Relaxed structures: Y4CSb2

In Y4CSb2, a fraction x of the Sb atoms was replaced by Bi. Every composition used one cell of 14 atoms with 4 of these sites, and the atoms and the lattice relaxed.

Y4CSb2 (Fmmm), relaxed in r2SCAN:
{"group": "Fmmm", "cell": {"a": 6.765, "b": 6.766, "c": 15.73}, "sites": [["C", "4a", 0, 0, 0], ["Sb", "8i", 0, 0, 0.358], ["Y", "8e", 0.25, 0.25, 0], ["Y", "8i", 0, 0, 0.1582]]}

Y4CSb2 (Fmmm), relaxed in PBEsol:
{"group": "Fmmm", "cell": {"a": 6.682, "b": 6.683, "c": 15.561}, "sites": [["C", "4a", 0, 0, 0], ["Sb", "8i", 0, 0, 0.3582], ["Y", "8e", 0.25, 0.25, 0], ["Y", "8i", 0, 0, 0.1588]]}

Y4CSb2 (Fmmm), relaxed in HSE06:
{"group": "Fmmm", "cell": {"a": 6.751, "b": 6.753, "c": 15.67}, "sites": [["C", "4a", 0, 0, 0], ["Sb", "8i", 0, 0, 0.3582], ["Y", "8e", 0.25, 0.25, 0], ["Y", "8i", 0, 0, 0.1582]]}

Y8C2BiSb3 (Amm2), relaxed in PBEsol:
{"group": "Amm2", "cell": {"a": 6.705, "b": 6.706, "c": 15.611}, "sites": [["Bi", "2b", 0.5, 0, 0.8564], ["C", "2a", 0, 0, 0.9999], ["C", "2b", 0.5, 0, 0.4991], ["Sb", "2a", 0, 0, 0.3582], ["Sb", "2a", 0, 0, 0.6427], ["Sb", "2b", 0.5, 0, 0.1412], ["Y", "2a", 0, 0, 0.1586], ["Y", "2a", 0, 0, 0.8424], ["Y", "2b", 0.5, 0, 0.3418], ["Y", "2b", 0.5, 0, 0.6562], ["Y", "8f", 0.2476, 0.2478, 0.5009]]}

Y8C2BiSb3 (Amm2), relaxed in HSE06:
{"group": "Amm2", "cell": {"a": 6.772, "b": 6.772, "c": 15.724}, "sites": [["Bi", "2b", 0.5, 0, 0.857], ["C", "2a", 0, 0, 0.9998], ["C", "2b", 0.5, 0, 0.4996], ["Sb", "2a", 0, 0, 0.3578], ["Sb", "2a", 0, 0, 0.6429], ["Sb", "2b", 0.5, 0, 0.1408], ["Y", "2a", 0, 0, 0.1582], ["Y", "2a", 0, 0, 0.8428], ["Y", "2b", 0.5, 0, 0.3424], ["Y", "2b", 0.5, 0, 0.6557], ["Y", "8f", 0.2458, 0.2461, 0.5008]]}

Y4CBiSb (Cmcm), relaxed in PBEsol:
{"group": "Cmcm", "cell": {"a": 6.729, "b": 15.662, "c": 6.729}, "sites": [["Bi", "4c", 0, 0.1054, 0.25], ["C", "4c", 0, 0.2509, 0.75], ["Sb", "4c", 0, 0.3911, 0.25], ["Y", "4c", 0, 0.095, 0.75], ["Y", "4c", 0, 0.4081, 0.75], ["Y", "8d", 0.25, 0.25, 0]]}

Y4CBiSb (Cmcm), relaxed in HSE06:
{"group": "Cmcm", "cell": {"a": 6.797, "b": 15.769, "c": 6.796}, "sites": [["Bi", "4c", 0, 0.1056, 0.25], ["C", "4c", 0, 0.2504, 0.75], ["Sb", "4c", 0, 0.391, 0.25], ["Y", "4c", 0, 0.0953, 0.75], ["Y", "4c", 0, 0.4077, 0.75], ["Y", "8d", 0.25, 0.25, 0]]}

Y8C2Bi3Sb (Amm2), relaxed in PBEsol:
{"group": "Amm2", "cell": {"a": 6.75, "b": 6.751, "c": 15.72}, "sites": [["Bi", "2a", 0, 0, 0.3571], ["Bi", "2a", 0, 0, 0.644], ["Bi", "2b", 0.5, 0, 0.8553], ["C", "2a", 0, 0, 0.0001], ["C", "2b", 0.5, 0, 0.4991], ["Sb", "2b", 0.5, 0, 0.142], ["Y", "2a", 0, 0, 0.1557], ["Y", "2a", 0, 0, 0.8453], ["Y", "2b", 0.5, 0, 0.3429], ["Y", "2b", 0.5, 0, 0.655], ["Y", "8f", 0.2525, 0.2477, 0.0009]]}

Y8C2Bi3Sb (Amm2), relaxed in HSE06:
{"group": "Amm2", "cell": {"a": 6.815, "b": 6.815, "c": 15.834}, "sites": [["Bi", "2a", 0, 0, 0.3567], ["Bi", "2a", 0, 0, 0.6424], ["Bi", "2b", 0.5, 0, 0.1449], ["C", "2a", 0, 0, 0], ["C", "2b", 0.5, 0, 0.5007], ["Sb", "2b", 0.5, 0, 0.8578], ["Y", "2a", 0, 0, 0.1542], ["Y", "2a", 0, 0, 0.8447], ["Y", "2b", 0.5, 0, 0.3453], ["Y", "2b", 0.5, 0, 0.6567], ["Y", "8f", 0.2543, 0.2459, 0.9992]]}

Y4CBi2 (Fmmm), relaxed in r2SCAN:
{"group": "Fmmm", "cell": {"a": 6.852, "b": 6.853, "c": 15.947}, "sites": [["Bi", "8i", 0, 0, 0.356], ["C", "4a", 0, 0, 0], ["Y", "8e", 0.25, 0.25, 0], ["Y", "8i", 0, 0, 0.1541]]}

Y4CBi2 (Fmmm), relaxed in PBEsol:
{"group": "Fmmm", "cell": {"a": 6.772, "b": 6.773, "c": 15.779}, "sites": [["Bi", "8i", 0, 0, 0.356], ["C", "4a", 0, 0, 0], ["Y", "8e", 0.25, 0.25, 0], ["Y", "8i", 0, 0, 0.1546]]}

Y4CBi2 (Fmmm), relaxed in HSE06:
{"group": "Fmmm", "cell": {"a": 6.84, "b": 6.841, "c": 15.879}, "sites": [["Bi", "8i", 0, 0, 0.3563], ["C", "4a", 0, 0, 0], ["Y", "8e", 0.25, 0.25, 0], ["Y", "8i", 0, 0, 0.1542]]}
